Relaxed structures: Ga2Al3PSb4

One point defect at a time was put into Ga2Al3PSb4: Al vacancy (next to 4 Sb); Sb-on-Al antisite (next to 3 P and 1 Sb); Sb vacancy (next to 1 Al and 3 Ga). The perfect cell has 30 atoms. Its lattice was held, and the atoms relaxed.

Ga2Al3PSb4 (Cm), relaxed in r2SCAN (VASP):
{"group": "Cm", "cell": {"a": 7.377, "b": 4.259, "c": 17.573, "beta": 98.04}, "sites": [["Al", "2a", 0.0958, 0.5, 0.787], ["Al", "2a", 0.2051, 0, 0.6135], ["Al", "2a", 0.3022, 0.5, 0.4056], ["Ga", "2a", 0.3991, 0, 0.1988], ["Ga", "2a", 0.4974, 0.5, 0.9939], ["P", "2a", 0.0507, 0.5, 0.6505], ["Sb", "2a", 0.1537, 0, 0.46], ["Sb", "2a", 0.2503, 0.5, 0.2521], ["Sb", "2a", 0.3485, 0, 0.0468], ["Sb", "2a", 0.4473, 0.5, 0.8418]]}

Ga2Al3PSb4 (Cm), relaxed in PBEsol (VASP):
{"group": "Cm", "cell": {"a": 7.359, "b": 4.249, "c": 17.521, "beta": 98.05}, "sites": [["Al", "2a", 0.198, 0, 0.5944], ["Al", "2a", 0.2952, 0.5, 0.3858], ["Al", "2a", 0.4048, 0, 0.2134], ["Ga", "2a", 0.0018, 0, 0.0061], ["Ga", "2a", 0.1005, 0.5, 0.8013], ["P", "2a", 0.45, 0, 0.3502], ["Sb", "2a", 0.0531, 0, 0.1581], ["Sb", "2a", 0.1507, 0.5, 0.9532], ["Sb", "2a", 0.2494, 0, 0.748], ["Sb", "2a", 0.3464, 0.5, 0.5396]]}

A neutral Al vacancy (next to 4 Sb) in Ga2Al3PSb4 (Cm), 30-atom cell, relaxed in r2SCAN (VASP):
29
Lattice="-6.3883 3.6883 0 6.3883 3.6883 0 -2.1294 -1.2294 -17.4" pbc="T T T"
Ga -4.265 2.453 -17.303
Ga -0.008 2.457 -17.303
Ga 4.258 2.459 -17.294
Sb -4.26 2.456 -14.644
Sb -0.003 2.459 -14.644
Sb 4.261 2.46 -14.629
Al -2.131 1.235 -13.652
Al 2.122 1.225 -13.659
Al 0.004 4.913 -13.652
P -2.129 1.24 -11.273
P 2.121 1.224 -11.278
P 0.009 4.913 -11.273
Al -0.018 -0.01 -10.592
Al -2.13 3.708 -10.587
Al 2.146 3.678 -10.587
Sb -0.248 -0.143 -7.899
Sb 2.399 3.53 -7.898
Sb -2.132 4 -7.898
Al -4.254 2.454 -7.124
Al -0.002 2.466 -7.124
Sb 4.263 2.461 -4.67
Sb -4.256 2.457 -4.421
Sb -0.001 2.462 -4.421
Ga -2.127 1.154 -3.53
Ga 2.194 1.266 -3.539
Ga -0.064 4.957 -3.53
Sb -2.13 1.216 -0.853
Sb 2.135 1.233 -0.861
Sb -0.012 4.924 -0.853

A neutral Al vacancy (next to 4 Sb) in Ga2Al3PSb4 (Cm), 30-atom cell, relaxed in PBEsol (VASP):
29
Lattice="-6.3731 3.6795 0 6.3731 3.6795 0 -2.1244 -1.2265 -17.3482" pbc="T T T"
Ga -4.247 2.449 -17.263
Ga -0.003 2.457 -17.263
Ga 4.256 2.457 -17.245
Sb -4.252 2.448 -14.605
Sb -0.006 2.453 -14.605
Sb 4.251 2.454 -14.581
Al -2.128 1.234 -13.593
Al 2.112 1.219 -13.603
Al 0.005 4.899 -13.593
P -2.127 1.238 -11.209
P 2.109 1.218 -11.214
P 0.008 4.898 -11.209
Al -0.023 -0.013 -10.533
Al -2.129 3.699 -10.528
Al 2.139 3.666 -10.528
Sb -0.3 -0.173 -7.834
Sb 2.449 3.487 -7.836
Sb -2.129 4.056 -7.836
Al -4.242 2.446 -7.118
Al -0.003 2.462 -7.118
Sb 4.249 2.453 -4.774
Sb -4.246 2.449 -4.419
Sb -0.002 2.457 -4.419
Ga 2.205 1.273 -3.553
Ga -2.122 1.126 -3.547
Ga -0.086 4.958 -3.547
Sb -2.117 1.213 -0.873
Sb 2.137 1.234 -0.877
Sb -0.008 4.919 -0.873

A neutral Sb-on-Al antisite (next to 3 P and 1 Sb) in Ga2Al3PSb4 (Cm), 30-atom cell, relaxed in r2SCAN (VASP):
30
Lattice="-6.3883 3.6883 0 6.3883 3.6883 0 -2.1294 -1.2294 -17.4" pbc="T T T"
Ga -4.239 2.47 -17.29
Ga -0.016 2.468 -17.274
Ga -2.13 6.128 -17.274
Sb -4.221 2.481 -14.637
Sb -0.039 2.479 -14.625
Sb -2.132 6.103 -14.625
Al -2.132 1.171 -13.674
Al 2.077 1.256 -13.674
Al 0.053 4.948 -13.677
P -2.13 0.898 -11.326
P 1.842 1.395 -11.326
P 0.288 5.084 -11.329
Sb -2.126 3.69 -10.911
Al -0.001 0 -10.666
Al 2.129 3.688 -10.666
Sb -6.387 3.686 -7.998
Sb -2.125 3.691 -8.01
Sb 2.128 3.69 -7.998
Al 0.018 2.446 -7.056
Al -4.27 2.452 -7.058
Al 4.257 2.481 -7.056
Sb -4.241 2.469 -4.385
Sb -0.016 2.458 -4.382
Sb -2.138 6.134 -4.382
Ga 0.008 4.922 -3.478
Ga -2.133 1.218 -3.435
Ga 2.117 1.232 -3.435
Sb -2.129 1.225 -0.784
Sb 2.126 1.232 -0.784
Sb 0.007 4.922 -0.839

A neutral Sb-on-Al antisite (next to 3 P and 1 Sb) in Ga2Al3PSb4 (Cm), 30-atom cell, relaxed in PBEsol (VASP):
30
Lattice="-6.3731 3.6795 0 6.3731 3.6795 0 -2.1244 -1.2265 -17.3482" pbc="T T T"
Ga -4.23 2.464 -17.24
Ga -0.016 2.465 -17.219
Ga -2.122 6.113 -17.219
Sb -4.212 2.474 -14.594
Sb -0.042 2.472 -14.578
Sb -2.129 6.086 -14.578
Al -2.13 1.169 -13.625
Al 2.072 1.25 -13.625
Al 0.05 4.935 -13.63
P -2.127 0.912 -11.277
P 1.851 1.382 -11.277
P 0.273 5.064 -11.281
Sb -2.122 3.681 -10.919
Al -0.002 -0.001 -10.632
Al 2.122 3.678 -10.632
Sb -6.372 3.677 -7.973
Sb -2.119 3.682 -8.022
Sb 2.122 3.682 -7.973
Al 0.01 2.444 -7.039
Al -4.251 2.451 -7.04
Al 4.246 2.466 -7.039
Sb -4.225 2.467 -4.371
Sb -0.017 2.454 -4.369
Sb -2.131 6.117 -4.369
Ga 0.012 4.913 -3.469
Ga -2.124 1.214 -3.425
Ga 2.113 1.233 -3.425
Sb -2.122 1.221 -0.779
Sb 2.121 1.232 -0.779
Sb 0.008 4.911 -0.837

A neutral Sb vacancy (next to 1 Al and 3 Ga) in Ga2Al3PSb4 (Cm), 30-atom cell, relaxed in r2SCAN (VASP):
29
Lattice="-6.3883 3.6883 0 6.3883 3.6883 0 -2.1294 -1.2294 -17.4" pbc="T T T"
Ga 0.092 2.439 -17.381
Ga -4.23 2.549 -17.381
Ga -1.978 -1.142 -17.337
Sb -4.264 2.45 -14.69
Sb -0.01 2.459 -14.69
Sb 4.28 2.471 -14.654
Al -2.133 1.234 -13.661
Al 2.112 1.219 -13.69
Al 0.002 4.913 -13.661
P -2.181 1.214 -11.262
P 2.059 1.189 -11.284
P -0.039 4.88 -11.262
Al 2.094 3.632 -10.614
Al -2.196 3.686 -10.614
Al -0.104 -0.06 -10.509
Sb 2.018 3.558 -7.936
Sb -2.298 3.656 -7.936
Sb -0.253 -0.146 -7.731
Al -4.385 2.337 -6.993
Al -0.169 2.411 -6.993
Al 3.955 2.283 -6.608
Sb -4.014 2.349 -4.354
Sb 0.027 2.726 -4.354
Ga 2.556 1.476 -4.156
Ga -1.73 0.813 -3.516
Ga -0.161 5.472 -3.516
Sb 2.257 1.303 -1.168
Sb -2.027 1.252 -0.857
Sb 0.071 4.995 -0.857

A neutral Sb vacancy (next to 1 Al and 3 Ga) in Ga2Al3PSb4 (Cm), 30-atom cell, relaxed in PBEsol (VASP):
29
Lattice="-6.3731 3.6795 0 6.3731 3.6795 0 -2.1244 -1.2265 -17.3482" pbc="T T T"
Ga -1.996 -1.153 -17.304
Sb -4.253 2.44 -14.669
Sb -0.013 2.456 -14.669
Sb 4.27 2.465 -14.622
Al 2.105 1.215 -13.656
Al -2.126 1.235 -13.616
Al 0.007 4.9 -13.616
P -2.165 1.223 -11.211
P 2.059 1.189 -11.242
P -0.023 4.872 -11.211
Al 2.109 3.625 -10.567
Al -2.179 3.693 -10.567
Al -0.093 -0.054 -10.467
Sb 2.065 3.542 -7.878
Sb -2.273 3.697 -7.878
Sb -0.247 -0.142 -7.69
Al -4.354 2.343 -6.957
Al -0.148 2.416 -6.957
Al 3.986 2.301 -6.457
Sb -4.018 2.326 -4.317
Sb 0.005 2.716 -4.317
Ga 2.545 1.469 -4.08
Ga -1.765 0.745 -3.591
Ga -0.238 5.458 -3.591
Sb 2.234 1.29 -1.182
Sb -2.032 1.238 -0.918
Sb 0.056 4.98 -0.918
Ga 2.206 3.666 -0.01
Ga -2.095 3.757 -0.01
